Relaxed structures: LiInS2

In LiInS2, every In atom was replaced by Al, Ga or Y. Each began in the structure of LiInS2, and the atoms and the lattice relaxed within its symmetry.

LiInS2 (I-42d), relaxed in r2SCAN+rVV10:
{"group": "I-42d", "cell": {"a": 5.666, "c": 11.192}, "sites": [["In", "4b", 0, 0, 0.5], ["Li", "4a", 0, 0, 0], ["S", "8d", 0.2423, 0.75, 0.125]]}

LiAlS2 (I-42d), relaxed in r2SCAN+rVV10:
{"group": "I-42d", "cell": {"a": 5.545, "c": 10.184}, "sites": [["Al", "4b", 0, 0, 0.5], ["Li", "4a", 0, 0, 0], ["S", "8d", 0.2246, 0.75, 0.625]]}

LiGaS2 (I-42d), relaxed in r2SCAN+rVV10:
{"group": "I-42d", "cell": {"a": 5.548, "c": 10.241}, "sites": [["Ga", "4b", 0, 0, 0.5], ["Li", "4a", 0, 0, 0], ["S", "8d", 0.23, 0.75, 0.625]]}

LiYS2 (I-42d), relaxed in PBEsol:
{"group": "I-42d", "cell": {"a": 5.708, "c": 12.161}, "sites": [["Li", "4a", 0, 0, 0], ["S", "8d", 0.2325, 0.75, 0.125], ["Y", "4b", 0, 0, 0.5]]}

LiYS2 (I-42d), relaxed in r2SCAN+rVV10:
{"group": "I-42d", "cell": {"a": 5.737, "c": 12.22}, "sites": [["Li", "4a", 0, 0, 0], ["S", "8d", 0.2317, 0.75, 0.125], ["Y", "4b", 0, 0, 0.5]]}

LiGaS2 (I-42d), held on the lattice of LiInS2, relaxed in r2SCAN:
{"group": "I-42d", "cell": {"a": 5.704, "c": 11.227}, "sites": [["Ga", "4b", 0, 0, 0.5], ["Li", "4a", 0, 0, 0], ["S", "8d", 0.2141, 0.75, 0.625]]}

LiGaS2 (I-42d), held on the lattice of LiInS2, relaxed in PBEsol:
{"group": "I-42d", "cell": {"a": 5.666, "c": 11.166}, "sites": [["Ga", "4b", 0, 0, 0.5], ["Li", "4a", 0, 0, 0], ["S", "8d", 0.2173, 0.75, 0.625]]}

LiGaS2 (I-42d), held on the lattice of LiInS2, relaxed in r2SCAN+rVV10:
{"group": "I-42d", "cell": {"a": 5.667, "c": 11.192}, "sites": [["Ga", "4b", 0, 0, 0.5], ["Li", "4a", 0, 0, 0], ["S", "8d", 0.2165, 0.75, 0.625]]}
